Relaxed structures from a DFT study of interstitial C in BaTiO3 (P4mm)

They can include metastable forms and reference structures, such as a clean host or a free molecule. Learned potentials proposed many of the starting structures, and made any amorphous part.

A periodic cell (Ba12CO36Ti12, charge +2), relaxed in r2SCAN:
61
Lattice="-3.972 -7.944 -4.1134 3.972 -7.944 4.1134 -7.944 3.972 4.1134" pbc="T T T"
Ba -3.989 -7.945 -4.079
Ti -2.031 -10.037 -2.076
Ti -6.074 -5.972 -2.081
O -1.997 -11.899 -1.986
O -3.98 -9.963 -1.98
O -5.956 -7.979 -1.965
O -7.917 -5.956 -2.005
O -3.767 -6.127 -1.76
O -2.143 -7.803 -1.749
C -2.552 -6.571 -1.224
Ba -0.052 -11.904 -0.035
Ba -0.014 -7.942 -0.013
Ba -7.93 -4.014 -0.038
Ba -3.963 -3.978 -0.007
Ba -0.009 -3.963 0.014
O -1.99 -9.968 0.103
O -2.235 -6.244 0.068
O -5.984 -5.964 0.12
O -9.958 -5.916 0.148
O -5.917 -1.994 0.09
O -1.972 -1.975 0.124
O -1.932 -13.917 0.187
Ba -4.176 -8.14 0.164
Ti -9.57 -1.601 1.593
Ti -5.872 -2.043 1.924
Ti -6.082 -10.051 1.986
Ti -2.031 -9.947 1.974
Ti -6.016 -5.996 1.978
O -1.99 -4.056 2.034
Ti -1.984 -1.968 1.975
O -1.896 -11.971 2.14
O -3.92 -9.992 2.104
O 0.046 -9.917 2.092
O -1.974 -7.991 2.136
O -6.015 -7.895 2.113
O 2.002 -7.913 2.123
O -3.989 -5.968 2.133
O -0.005 -5.975 2.067
O -7.997 -5.89 2.122
O -5.956 -3.934 2.096
O -3.96 -1.992 2.101
O -7.837 -1.929 2.063
O -5.932 0.055 2.101
Ti -2.053 -5.97 2.15
O -5.975 -9.962 3.954
Ba -3.917 -7.888 3.979
Ba 0.006 -7.947 4.102
O -1.998 -5.975 4.128
Ba -4.006 -3.973 4.077
Ba -0.028 -4.012 4.119
Ba -4.01 -0.017 4.109
O -5.971 -5.92 4.212
O -2.038 -2.062 4.197
O -5.973 -1.975 4.235
Ti -2.088 -6.009 6.131
Ti -6.034 -5.871 6.053
Ti -6.014 -2.022 6.058
O -5.906 -7.819 6.207
O -3.93 -5.937 6.2
O -1.987 -4.001 6.188
O -3.998 -1.994 6.199

A periodic cell (Ba12CO36Ti12, charge +4), relaxed in r2SCAN:
61
Lattice="-3.972 -7.944 -4.1134 3.972 -7.944 4.1134 -7.944 3.972 4.1134" pbc="T T T"
Ti -6.152 -5.777 -2.153
O -2.075 -11.866 -1.998
O -4.191 -9.101 -2.015
C -4.761 -7.942 -2.008
O -4.185 -6.781 -2.019
O -7.952 -5.92 -2.027
O -2.09 -4.066 -1.992
Ba -3.958 -11.879 -0.016
O -5.91 -9.897 0.029
Ba -7.971 -7.917 0.018
Ba -3.948 -4.008 -0.028
Ba -7.956 -3.944 -0.047
O -1.975 -9.93 0.124
O -5.913 -5.964 0.065
O -1.974 -5.96 0.142
O -5.926 -2.002 0.101
O -1.961 -13.888 0.156
O -9.955 -5.921 0.176
O -1.961 -2.007 0.171
Ba -3.812 -7.931 0.423
Ti -5.929 -9.909 1.881
Ti -5.87 -5.912 1.931
Ti -5.953 -1.971 1.919
O -7.936 -9.877 2.033
Ti -1.91 -9.922 1.978
Ti -1.862 -5.984 2
Ti -9.714 -5.874 1.995
Ti -2.17 -2.174 1.979
Ti -9.745 -2.037 1.985
O -1.878 -11.929 2.117
O -3.937 -9.974 2.117
O 0.013 -9.948 2.111
O -5.918 -7.968 2.092
O 1.994 -7.982 2.069
O -7.906 -6.009 2.085
O 0.018 -5.957 2.113
O -3.965 -5.907 2.128
O -5.974 -3.975 2.086
O -1.877 -3.961 2.128
O -3.979 -2.036 2.099
O -7.911 -1.934 2.083
O -5.896 -0.007 2.073
O -2.082 0.006 2.126
O -1.916 -7.948 2.164
O -9.742 -3.97 2.183
Ba -7.894 -7.963 4.046
Ba 0.041 -7.952 4.044
Ba -3.987 -7.959 4.089
Ba -7.858 -3.966 4.122
Ba -4.015 -3.994 4.097
Ba -7.91 0.022 4.055
O -5.964 -5.994 4.216
O -1.96 -5.968 4.168
O -5.959 -1.951 4.217
O -5.993 -9.978 4.284
Ti -5.987 -5.98 6.035
Ti -2.032 -5.992 5.985
Ti -5.937 -1.91 6.039
O -1.965 -3.98 6.117
O -3.952 -6.039 6.154
Ba -3.881 -3.974 7.817

A periodic cell (Ba12CO36Ti12), relaxed in r2SCAN:
61
Lattice="-3.972 -7.944 -4.1134 3.972 -7.944 4.1134 -7.944 3.972 4.1134" pbc="T T T"
O -3.987 -5.966 -2.809
Ti -6.026 -5.996 -2.151
O -1.977 -11.92 -2.002
O -3.955 -9.947 -1.966
O -5.884 -7.915 -1.988
O -2.03 -7.926 -2.021
O -7.948 -5.978 -1.974
O -2.018 -4.048 -2.019
C -3.92 -5.998 -1.565
Ba -3.981 -11.921 0.02
Ba 0.005 -7.933 0.012
Ba -7.902 -4.001 -0.018
Ba 0.004 -4 0.009
O -5.945 -9.931 0.148
O -1.954 -9.934 0.137
Ba -3.965 -8.058 0.136
O -9.931 -5.97 0.126
Ba -3.939 -3.913 0.12
O -6.04 -5.962 0.181
O -1.883 -5.968 0.211
O -5.929 -2.011 0.155
O -1.968 -2.022 0.17
Ti -9.812 -1.987 1.923
Ti -1.983 -9.978 1.994
Ti -5.937 -5.974 1.98
Ti -1.971 -5.999 2
Ti -9.927 -5.931 1.972
Ti -5.925 -2.01 2.017
Ti -1.948 -2.024 2.037
O -1.899 -11.969 2.116
O -5.949 -11.94 2.123
Ti -5.994 -9.984 2.075
O -3.883 -9.978 2.101
O 0.042 -9.961 2.134
O 2 -8.012 2.108
O -5.943 -7.927 2.135
O -3.955 -5.96 2.118
O 0.016 -5.972 2.125
O -7.97 -5.916 2.128
Ti 1.941 -5.94 2.068
O -7.906 -2.004 2.137
O -5.938 -0.011 2.145
O -7.906 -9.951 2.168
O -1.95 -7.969 2.157
O -5.925 -3.957 2.161
O -1.964 -3.965 2.173
O -3.945 -1.976 2.151
Ba -7.953 -7.832 4
O -5.777 -9.95 4.099
Ba -3.936 -7.955 4.09
Ba 0.013 -7.985 4.117
O 1.835 -5.982 4.104
Ba -3.961 -3.971 4.131
Ba -3.959 -0.035 4.13
O -5.952 -5.976 4.23
O -1.964 -5.983 4.251
O -5.942 -1.999 4.269
Ti -5.984 -5.968 6.068
Ti -1.981 -6.016 6.086
O -3.96 -6.028 6.208
Ba -3.996 -4.124 8.118

A periodic cell (Ba12CO36Ti12, charge -2), relaxed in r2SCAN:
61
Lattice="-3.972 -7.944 -4.1134 3.972 -7.944 4.1134 -7.944 3.972 4.1134" pbc="T T T"
C -3.965 -5.968 -2.59
Ti -2.001 -5.978 -2.062
O -3.951 -9.969 -2.02
O -5.909 -7.956 -2.029
O -2.01 -7.968 -2.035
Ti -5.927 -5.984 -2.029
O -2.006 -3.979 -2.035
O -3.978 -5.985 -1.27
Ba -7.914 -3.976 -0.019
O -1.958 -9.958 0.1
Ba -3.946 -8.103 0.093
O -9.911 -5.969 0.054
O -6.082 -5.976 0.09
O -1.867 -5.982 0.086
Ba -3.934 -3.849 0.098
O -5.94 -1.996 0.058
O -1.96 -1.999 0.078
Ti -5.92 -5.97 1.945
Ti -1.927 -5.974 1.944
Ti -9.903 -5.95 1.942
Ti -1.94 -9.978 2.009
O -5.951 -7.967 2.049
O -3.987 -5.98 2.032
O -7.938 -1.998 2.011
O -1.935 -11.932 2.099
Ti -5.925 -9.967 2.118
O -3.945 -9.99 2.054
O 0.018 -9.93 2.097
O -1.979 -7.965 2.093
O -0.024 -5.982 2.06
Ti 2.017 -5.984 2.112
O -7.964 -5.939 2.08
O -5.943 -3.994 2.074
O -1.977 -4.009 2.081
Ti -5.972 -1.985 2.051
O -3.959 -1.973 2.09
Ti -1.952 -1.979 2.063
O -5.949 -0.006 2.069
O -5.847 -9.953 3.992
Ba -7.933 -7.865 4.005
O 1.883 -5.973 3.976
Ba -3.934 -7.964 4.079
Ba 0.028 -7.974 4.096
Ba -7.919 -3.989 4.091
Ba -3.951 -3.974 4.082
Ba 0.016 -3.99 4.09
O -5.976 -1.998 4.068
O -1.976 -2.016 4.083
Ba -7.93 -0.01 4.096
Ba -3.959 -0.05 4.095
O -5.945 -5.984 4.171
O -1.988 -5.984 4.173
Ti -1.939 -5.983 6.045
Ti -5.933 -6.01 6.068
O -0.005 -5.976 6.14
O -5.945 -3.994 6.136
O -5.947 -0.008 6.14
O -3.969 -6.011 6.156
O -1.987 -4.009 6.155
O -3.977 -2.012 6.168
Ba -3.975 -4.093 8.138

A periodic cell (Ba12CO36Ti12, charge -1, atomic moments summing to 0.7 μB), relaxed in r2SCAN:
61
Lattice="-3.972 -7.944 -4.1134 3.972 -7.944 4.1134 -7.944 3.972 4.1134" pbc="T T T"
C -3.972 -5.971 -2.583
O -3.948 -9.953 -2.03
O -5.914 -7.932 -2.024
O -2.013 -7.942 -2.022
Ti -5.965 -5.981 -2.012
O -2.011 -4.005 -2.026
O -3.971 -5.977 -1.29
Ba -7.926 -3.967 -0.012
O -1.953 -9.959 0.116
Ba -3.949 -8.113 0.093
O -9.908 -5.959 0.072
O -6.081 -5.977 0.085
O -1.864 -5.98 0.084
Ba -3.94 -3.834 0.097
O -5.939 -1.998 0.063
O -1.957 -1.997 0.095
Ti -9.901 -5.966 1.932
Ti -5.916 -5.966 1.936
Ti -1.92 -5.975 1.937
Ti -1.942 -9.967 2.01
O -5.955 -7.962 2.047
O -3.987 -5.98 2.024
O -7.938 -1.998 2.014
O -1.938 -11.954 2.103
Ti -5.931 -9.965 2.119
O -3.942 -9.993 2.051
O 0.023 -9.944 2.085
O -1.976 -7.966 2.096
O -0.021 -5.983 2.054
Ti 2.013 -5.987 2.118
O -7.968 -5.939 2.088
O -5.946 -4.003 2.073
O -1.975 -4.008 2.085
Ti -9.901 -2.006 2.066
Ti -5.956 -1.982 2.062
O -3.959 -1.97 2.088
Ti -1.945 -1.991 2.065
O -5.95 -0.001 2.068
O -5.845 -9.952 3.985
Ba -7.932 -7.877 3.994
O 1.883 -5.976 3.964
Ba -3.941 -7.972 4.077
Ba 0.026 -7.984 4.091
Ba -7.902 -3.992 4.09
Ba -3.96 -3.967 4.083
Ba 0.017 -3.981 4.087
O -5.975 -2.001 4.054
O -1.971 -2.011 4.08
Ba -3.974 -0.058 4.105
Ba -7.913 -0.007 4.096
O -5.939 -5.995 4.184
O -1.986 -5.981 4.173
Ti -1.949 -5.983 6.024
Ti -5.936 -5.997 6.059
O -0.009 -5.975 6.138
O -5.95 -4.005 6.145
O -3.972 -6.014 6.162
O -1.99 -4.01 6.152
O -3.978 -2.013 6.161
O -5.953 -0.003 6.15
Ba -3.973 -4.091 8.119

A periodic cell (Ba12CO36Ti12, charge +1, atomic moments summing to 0.8 μB), relaxed in r2SCAN:
61
Lattice="-3.972 -7.944 -4.1134 3.972 -7.944 4.1134 -7.944 3.972 4.1134" pbc="T T T"
O -3.962 -5.965 -2.786
Ti -6.163 -5.995 -2.174
O -1.981 -11.922 -1.995
O -3.958 -9.932 -1.967
O -5.898 -7.902 -1.973
O -2.02 -7.911 -1.997
O -7.976 -5.979 -1.964
O -2.004 -4.057 -1.999
C -3.929 -6.004 -1.581
Ba -7.934 -7.972 0.034
Ba -7.897 -4.01 -0.02
Ba 0.017 -3.994 0.02
O -1.96 -9.943 0.14
Ba -3.969 -8.064 0.145
O -9.935 -5.962 0.134
Ba -3.936 -3.914 0.12
O -5.956 -9.934 0.165
O -6.009 -5.965 0.163
O -1.89 -5.968 0.181
O -5.925 -2.012 0.153
O -1.966 -2.011 0.167
Ti -9.694 -1.987 1.927
Ti -1.995 -9.993 1.99
Ti -5.934 -5.978 1.971
Ti -1.977 -6 1.986
Ti -9.92 -5.927 1.973
Ti 1.946 -5.943 2.025
Ti -5.873 -2.01 2.002
Ti -1.934 -2.011 2.024
O -1.91 -11.984 2.126
O -5.956 -11.939 2.132
Ti -6 -9.992 2.05
O -3.895 -9.978 2.114
O 0.038 -9.973 2.128
O -1.947 -7.968 2.139
O 1.997 -8.007 2.114
O -5.94 -7.931 2.141
O -3.948 -5.959 2.109
O 0.025 -5.973 2.127
O -7.961 -5.915 2.118
O -7.876 -2.001 2.146
O -3.943 -1.972 2.148
O -5.937 -0.008 2.141
O -7.911 -9.952 2.19
O -5.918 -3.957 2.155
O -1.963 -3.957 2.155
Ba -7.954 -7.833 3.987
Ba -0.006 -7.994 4.088
Ba -3.926 -7.942 4.063
Ba -7.928 -3.977 4.125
Ba -3.963 -3.983 4.123
Ba -0.028 -3.966 4.114
O -5.77 -9.949 4.161
O -5.949 -5.982 4.234
O -1.965 -5.98 4.244
O 1.835 -5.981 4.179
O -5.932 -1.998 4.277
Ti -6.003 -5.971 6.069
Ti -2.044 -6.019 6.077
O -3.961 -6.027 6.213
Ba -3.996 -4.11 8.119

A periodic cell (Ba12CO36Ti12, charge +3, atomic moments summing to 0.9 μB), relaxed in r2SCAN:
61
Lattice="-3.972 -7.944 -4.1134 3.972 -7.944 4.1134 -7.944 3.972 4.1134" pbc="T T T"
Ti -2.03 -10.075 -2.076
Ti -6.109 -5.96 -2.091
O -1.997 -11.907 -1.992
O -3.963 -9.941 -1.977
O -5.937 -7.973 -1.961
O -7.933 -5.954 -2.004
O -2.129 -7.754 -1.802
O -3.72 -6.114 -1.806
C -2.651 -6.67 -1.213
O -2.186 -6.199 -0.072
Ba -0.051 -11.9 -0.035
Ba -7.917 -4.009 -0.039
Ba -3.97 -3.968 0.004
Ba -0.017 -3.974 0.023
Ba -0.037 -0.009 0.017
O -1.991 -9.949 0.089
O -5.971 -5.967 0.112
O -9.961 -5.929 0.129
O -5.915 -1.986 0.09
O -1.971 -1.979 0.13
O -1.944 -13.919 0.182
Ba -4.203 -8.157 0.212
Ti -9.581 -1.62 1.615
Ti -5.865 -2.04 1.922
Ti -6.089 -10.059 1.987
Ti -2.025 -9.933 1.97
Ti -6.02 -5.992 1.973
O -1.976 -4.055 2.037
Ti -1.982 -1.956 1.973
O -7.848 -1.937 2.049
O -1.897 -11.977 2.133
O -5.968 -11.939 2.105
O -3.916 -9.994 2.109
O -7.967 -9.941 2.105
O 0.045 -9.924 2.089
O -1.974 -7.976 2.1
O -6.018 -7.889 2.121
O 1.997 -7.923 2.119
O -3.963 -5.97 2.099
O -0.009 -5.976 2.067
O -8.001 -5.886 2.11
O -5.952 -3.931 2.093
O -3.953 -1.988 2.103
O -5.939 0.051 2.11
Ti -2.038 -5.947 2.24
O -5.944 -9.926 3.992
Ba -3.91 -7.882 3.987
Ba 0.003 -7.951 4.105
O -1.996 -5.965 4.135
Ba -7.945 -3.979 4.108
Ba -4.007 -3.97 4.081
Ba -0.028 -4.004 4.13
Ba -4.003 -0.027 4.112
O -5.965 -5.919 4.207
O -2.039 -2.062 4.22
O -5.973 -1.978 4.241
Ti -6.034 -5.877 6.043
Ti -6.02 -2.039 6.063
O -5.908 -7.837 6.183
Ti -2.099 -6.019 6.209
O -3.939 -5.942 6.209

A periodic cell (Ba12CO36Ti12, charge +2), relaxed in r2SCAN:
61
Lattice="-3.972 -7.944 -4.1134 3.972 -7.944 4.1134 -7.944 3.972 4.1134" pbc="T T T"
Ba -3.866 -7.821 -4.004
Ti -5.914 -5.901 -2.136
O -3.955 -9.9 -1.992
O -5.956 -7.96 -1.976
O -1.967 -7.891 -2.031
O -3.976 -5.958 -2.02
O -7.931 -5.949 -1.995
O -5.948 -9.952 0.042
Ba -3.952 -7.905 -0.019
Ba -7.906 -3.947 -0.035
Ba -3.964 -3.948 -0.011
O -2.009 -13.91 0.131
O -1.955 -9.929 0.077
O -9.929 -5.914 0.105
O -5.945 -5.945 0.092
O -1.972 -5.898 0.063
O -5.892 -1.988 0.081
O -1.978 -2.006 0.232
O 0.367 -10.08 1.877
Ti -2.094 -9.906 1.922
Ti -9.934 -5.943 1.939
Ti -6.001 -5.948 1.922
Ti -2.021 -5.891 1.934
Ti -9.882 -2.031 1.912
O -7.903 -9.924 2.04
Ti -6.033 -9.886 1.968
O -5.937 -7.992 2.021
O -7.957 -5.962 2.05
O 1.96 -3.937 2.045
Ti -5.914 -1.927 1.953
O -5.912 -11.908 2.083
O -1.94 -11.905 2.098
O -3.914 -9.916 2.058
O -1.872 -7.997 2.087
O 2.03 -7.763 2.102
O -3.943 -5.99 2.1
O 0.023 -5.931 2.072
O -5.955 -4.025 2.132
O -1.976 -4.012 2.121
O -3.976 -1.996 2.125
O -7.974 -1.935 2.067
O -5.947 -0.022 2.089
Ti -1.97 -1.915 2.159
Ti 2.307 -9.486 2.58
Ba -8.105 -8.054 3.935
O -5.934 -9.951 4.145
Ba -3.917 -7.935 4.062
Ba -0.039 -7.867 4.143
O -6.114 -6.265 4.125
Ba -7.94 -3.978 4.073
Ba -3.984 -3.981 4.069
Ba -0.009 -3.956 4.079
Ba -7.922 0.008 4.095
Ba -3.983 0.035 4.068
O -1.97 -5.948 4.227
O -5.974 -1.961 4.17
C -6.393 -6.643 5.407
O -6.093 -7.904 5.883
Ti -6.049 -1.899 6
Ti -1.902 -5.871 6.076
O -3.878 -5.896 6.293

A periodic cell (Ba12CO36Ti12, charge +1, atomic moments summing to 0.7 μB), relaxed in r2SCAN:
61
Lattice="-3.972 -7.944 -4.1134 3.972 -7.944 4.1134 -7.944 3.972 4.1134" pbc="T T T"
Ba -3.959 -7.999 -4.056
Ti -2.04 -10.032 -2.081
O -3.968 -9.932 -1.978
O -5.939 -7.951 -1.966
O -1.966 -7.918 -1.993
O -7.889 -5.974 -1.982
Ti -5.986 -5.959 -1.979
O -3.936 -5.961 -1.995
O -1.966 -3.939 -2.012
O -1.971 -11.833 -1.73
Ba -4.013 -11.919 0.049
Ba 0.011 -11.915 0.035
Ba -3.973 -7.964 0.016
Ba -0.11 -8.02 -0.001
Ba -7.828 -7.859 0.005
O -5.92 -5.979 0.044
Ba -7.992 -3.999 -0.006
Ba -3.957 -3.992 -0.013
Ba -0.163 -3.898 -0.016
O -1.967 -13.945 0.118
O -5.98 -9.958 0.14
O -1.989 -9.891 0.139
O -1.965 -5.965 0.125
O -9.93 -6.048 0.151
O -2.017 -1.979 0.165
Ti -5.996 -1.957 1.806
Ti -2.06 -9.955 1.993
Ti -6.023 -9.909 1.997
Ti -2.014 -5.995 1.973
Ti -5.984 -5.893 2.008
O -5.93 -4.05 1.969
Ti -9.968 -2.043 1.986
Ti -2.037 -2 2.015
O -1.961 -11.94 2.098
O -7.965 -9.954 2.128
O -3.961 -9.958 2.115
O 0.044 -9.93 2.094
O -5.949 -8.001 2.117
O -1.962 -7.94 2.134
O -7.882 -5.97 2.106
O -3.932 -5.989 2.116
O -1.966 -3.985 2.14
O -7.881 -2.005 2.113
O -3.986 -2.016 2.147
O -5.937 -0.068 2.073
O -5.961 -11.971 2.153
O 2.016 -7.958 2.199
O 0.064 -5.982 2.15
Ti 1.957 -6.036 2.385
C -5.952 -2.33 3.976
O -1.974 -9.961 4.086
Ba -0.019 -7.97 4.144
Ba -4.007 -7.941 4.082
Ba -3.882 -4.077 4.112
O -5.952 -9.942 4.242
O -5.947 -5.921 4.202
O -1.969 -5.985 4.262
O -5.981 -1.277 4.551
Ti -6.02 -5.964 6.079
Ti -2.039 -5.971 6.119
O -3.939 -5.98 6.234

A periodic cell (Ba12CO36Ti12, charge +1, atomic moments summing to 0.7 μB), relaxed in r2SCAN:
61
Lattice="-3.972 -7.944 -4.1134 3.972 -7.944 4.1134 -7.944 3.972 4.1134" pbc="T T T"
Ti -2.096 -9.917 -2.13
O -3.978 -9.952 -1.991
O -2.008 -7.997 -2.004
O -5.981 -7.931 -1.961
O -7.945 -5.955 -1.984
Ti -6.036 -6 -1.962
O -3.977 -5.977 -1.983
O -1.997 -4.021 -2.001
O -1.995 -11.962 -1.933
Ba -4.017 -7.97 0.006
Ba -0.157 -8.038 -0.02
Ba -7.903 -7.88 0.038
Ba -8.049 -4.007 -0.025
Ba -3.989 -4.007 -0.028
Ba -0.14 -3.912 0.008
Ba -0.021 -0.038 0.042
Ba -0.004 -11.89 0.051
O -2.031 -9.963 0.103
O -6.022 -9.927 0.131
O -9.969 -6.027 0.119
O -1.986 -5.97 0.113
O -5.978 -5.946 0.074
O -2.031 -2.013 0.147
O -2.003 -13.919 0.181
Ti -6.057 -2.066 1.764
O -5.986 0.049 1.904
Ti -6.049 -9.989 1.994
Ti -2.077 -9.993 1.977
Ti 1.912 -9.852 1.992
Ti -6.035 -5.986 2.029
Ti -2.054 -6.006 1.976
O -7.936 -2.016 2.048
Ti -2.108 -2.023 1.991
Ti -10.006 -1.95 1.967
O -5.995 -11.875 2.119
O -2.014 -11.917 2.114
O -0.006 -9.952 2.091
O -7.992 -9.926 2.136
O -3.999 -9.926 2.098
O -5.982 -7.893 2.114
O -2 -7.931 2.103
O -7.927 -5.962 2.104
O -3.965 -5.952 2.095
O 0.043 -5.963 2.125
O -2.002 -3.955 2.126
O -5.965 -3.938 2.051
O -4.006 -1.99 2.076
O 1.987 -8.051 2.309
Ti 1.93 -5.88 2.429
O -5.969 -1.457 3.756
O -2.022 -9.952 4.074
Ba -0.056 -7.967 4.109
Ba -4.048 -7.94 4.074
Ba -3.933 -4.061 4.098
O -6.009 -9.933 4.221
O -5.977 -5.906 4.197
O -2 -5.918 4.188
Ba -0.088 -3.953 4.151
C -6.036 -2.404 4.505
Ti -2.071 -6.059 6.062
O -3.973 -5.974 6.213

A periodic cell (Ba12CO36Ti12), relaxed in r2SCAN:
61
Lattice="-3.972 -7.944 -4.1134 3.972 -7.944 4.1134 -7.944 3.972 4.1134" pbc="T T T"
Ba -3.907 -7.935 -3.986
Ti -5.984 -5.966 -2.065
O -1.967 -11.908 -1.96
O -3.933 -9.941 -1.957
O -1.989 -7.967 -1.991
O -5.922 -7.947 -1.973
O -1.963 -4.01 -1.968
O -3.929 -5.962 -1.943
O -7.926 -5.949 -1.932
Ba -0.144 -7.966 -0.081
Ba -3.958 -11.94 0.037
Ba -0.024 -11.933 0.021
Ba -4.001 -7.953 0.045
Ba -7.908 -7.929 -0.007
Ba -7.914 -3.975 0.026
Ba -0.021 -3.967 0.004
O -5.929 -9.968 0.145
O -9.937 -5.969 0.145
O -1.966 -5.98 0.131
Ba -3.989 -3.981 0.054
O -1.973 -13.805 0.247
O -1.983 -9.945 0.167
O -5.934 -5.964 0.176
O -1.964 -2.093 0.185
O -5.934 -1.993 0.176
Ti -2.017 -9.958 2.027
Ti -5.981 -9.946 1.994
Ti -9.959 -5.961 1.996
Ti -1.993 -6.001 1.986
Ti -9.965 -1.968 2.008
Ti -1.996 -2.014 1.991
O 0.076 -9.897 2.12
O -5.965 -8.016 2.097
O -7.939 -5.978 2.126
Ti -5.986 -5.981 2.098
O -3.909 -5.982 2.126
O 0.082 -6.024 2.111
O -1.908 -4.017 2.148
O -7.925 -1.997 2.132
Ti -5.995 -2.005 2.078
O -3.919 -1.998 2.149
O -5.963 0.041 2.12
O -5.934 -11.925 2.172
O -1.935 -11.88 2.207
O -3.939 -9.946 2.15
O -1.951 -7.949 2.161
O -5.943 -3.982 2.193
C 2.006 -7.925 2.553
Ba -3.834 -3.986 4.007
Ba -3.945 -7.978 4.112
O -5.935 -6.15 4.093
O -5.939 -1.833 4.133
O -5.958 -9.934 4.263
Ba -0.08 -7.957 4.257
O -1.959 -5.95 4.267
O -5.96 -4.041 5.423
Ti -5.979 -6.04 6.104
Ti -2.014 -5.948 6.126
Ti -5.963 -1.881 6.051
O -3.986 -5.91 6.232
O -3.984 -2.051 6.221

A periodic cell (Ba12CO36Ti12), relaxed in r2SCAN:
61
Lattice="-3.972 -7.944 -4.1134 3.972 -7.944 4.1134 -7.944 3.972 4.1134" pbc="T T T"
Ti -5.987 -5.961 -2.155
Ti -2.048 -9.846 -2.122
O -1.991 -11.911 -1.997
O -3.992 -9.922 -2.017
O -5.963 -7.894 -2.008
O -7.928 -5.93 -2.01
O -3.943 -5.928 -2.022
Ti -2.013 -5.921 -1.944
O -1.999 -3.849 -1.893
O -1.987 -8.049 -1.7
Ba -0.109 -11.829 -0.008
O -5.983 -9.878 -0.002
Ba -4.011 -7.924 0.002
Ba -0.011 -7.931 0.024
Ba -7.795 -4.068 -0.04
Ba -4.012 -3.934 0.017
Ba -0.013 -3.919 0.01
O -2 -13.868 0.111
O -9.944 -5.867 0.121
O -5.93 -5.94 0.116
O -2.003 -5.882 0.105
O -2.048 -1.964 0.133
O -5.986 -1.935 0.121
O -2.028 -9.963 0.169
O -9.953 -2.859 0.422
Ti -6.016 -9.939 1.879
Ti -2.052 -9.914 1.996
Ti 1.905 -9.946 1.987
O -5.96 -7.876 2.033
Ti -6.004 -6.005 1.988
Ti -2.033 -5.933 1.991
Ti -6.006 -1.987 1.983
Ti -2.058 -1.985 2.01
O -5.958 -11.86 2.052
O -1.97 -11.889 2.139
O -7.929 -9.905 2.108
O -3.998 -9.899 2.136
O -0.022 -9.881 2.116
O -2.003 -7.894 2.113
O 1.955 -7.893 2.104
O -7.923 -5.941 2.105
O -3.958 -5.907 2.124
O -0.019 -5.916 2.112
O -5.977 -3.89 2.121
O -2.012 -3.937 2.131
O -7.982 -1.937 2.101
O -4.003 -1.937 2.118
O -5.982 0.072 2.127
C -5.975 -9.646 4.09
Ba 3.764 -8.021 4.067
Ba -0.044 -7.918 4.112
Ba -3.93 -7.84 4.116
Ba -4.03 -3.95 4.096
Ba -0.017 -3.951 4.098
Ba -4.023 0.041 4.086
O -5.981 -5.955 4.214
O -1.993 -5.915 4.219
O -5.986 -1.944 4.225
Ti -2.033 -5.926 6.093
Ti -6.017 -1.943 6.087
O -3.965 -5.905 6.211

A periodic cell (Ba12CO36Ti12, charge -1, atomic moments summing to 0.7 μB), relaxed in r2SCAN:
61
Lattice="-3.972 -7.944 -4.1134 3.972 -7.944 4.1134 -7.944 3.972 4.1134" pbc="T T T"
Ti -5.974 -5.992 -2.155
O -3.956 -9.952 -2.035
O -5.951 -7.93 -1.983
O -7.916 -5.977 -2.006
O -3.958 -5.97 -2.002
Ti -2.006 -5.967 -2.017
O -1.976 -8.047 -1.932
O -1.978 -3.844 -1.678
Ba -0.172 -11.855 -0.057
Ba -3.987 -7.964 -0.018
Ba -7.892 -4.03 -0.018
Ba -4.005 -3.976 0.015
O -1.989 -13.914 0.105
O -2 -9.939 0.103
O -5.936 -5.981 0.116
O -1.977 -6.018 0.08
O -9.919 -5.948 0.07
O -5.96 -2.003 0.102
O -2.006 -1.918 0.15
Ti -5.98 -9.925 1.942
Ti -1.974 -5.971 1.944
O -3.936 -9.931 2.046
Ti -2.031 -9.95 1.969
Ti -5.976 -5.976 1.972
Ti -9.977 -5.922 1.96
Ti -5.996 -1.967 1.976
Ti -2.034 -2.012 2.011
O -1.974 -11.923 2.111
O 0.005 -9.92 2.102
O -5.946 -7.994 2.051
O -1.961 -7.952 2.102
O 1.988 -7.923 2.09
O -7.914 -5.997 2.089
O -3.943 -5.976 2.098
O -0.011 -5.971 2.079
O -5.957 -4.02 2.123
O -1.98 -3.994 2.065
O 1.975 -4.005 2.072
O -7.94 -2.009 2.099
O -3.975 -2.01 2.103
O -5.942 -0.045 2.095
C -5.95 -10.186 4.058
Ba 3.903 -7.982 4.089
Ba -3.822 -7.859 4.068
Ba 0.009 -7.95 4.093
Ba -7.94 -4.008 4.103
Ba -3.986 -3.999 4.075
Ba -0.003 -3.99 4.068
O -1.977 -2.03 4.1
Ba -7.932 0.008 4.114
Ba -3.981 -0.006 4.077
O -5.953 -6.021 4.238
O -1.938 -5.958 4.192
O -5.976 -2.006 4.173
O -5.966 -8.985 4.554
Ti -5.955 -2.015 6.043
Ti -6 -6.031 6.12
Ti -1.995 -5.904 6.08
O -1.963 -4.024 6.121
O -3.995 -1.997 6.13
O -3.922 -5.956 6.207
